Relaxed structures: CoNi

In CoNi, every Ni atom was replaced by Fe, Cu or Pd. Each began in the structure of CoNi, and the atoms and the lattice relaxed within its symmetry.

CoNi (Pm-3m), spin-polarized, unstable to distortion according to a learned potential, relaxed in PBEsol (GPAW):
{"group": "Pm-3m", "cell": {"a": 2.769}, "sites": [["Co", "1b", 0.5, 0.5, 0.5], ["Ni", "1a", 0, 0, 0]]}

CoFe (Pm-3m), spin-polarized, relaxed in mBEEF (VASP):
{"group": "Pm-3m", "cell": {"a": 2.834}, "sites": [["Co", "1b", 0.5, 0.5, 0.5], ["Fe", "1a", 0, 0, 0]]}

CoPd (Pm-3m), spin-polarized, unstable to distortion according to a learned potential, relaxed in mBEEF (VASP) (doubtful: the run may have ended in a false, metastable or unconverged electronic or spin state):
{"group": "Pm-3m", "cell": {"a": 2.97}, "sites": [["Co", "1b", 0.5, 0.5, 0.5], ["Pd", "1a", 0, 0, 0]]}

CoPd (Pm-3m), held on the lattice of CoNi, spin-polarized, relaxed in PBEsol (GPAW):
{"group": "Pm-3m", "cell": {"a": 2.769}, "sites": [["Co", "1b", 0.5, 0.5, 0.5], ["Pd", "1a", 0, 0, 0]]}

CoPd (Pm-3m), held on the lattice of CoNi, spin-polarized, relaxed in mBEEF (VASP):
{"group": "Pm-3m", "cell": {"a": 2.808}, "sites": [["Co", "1b", 0.5, 0.5, 0.5], ["Pd", "1a", 0, 0, 0]]}
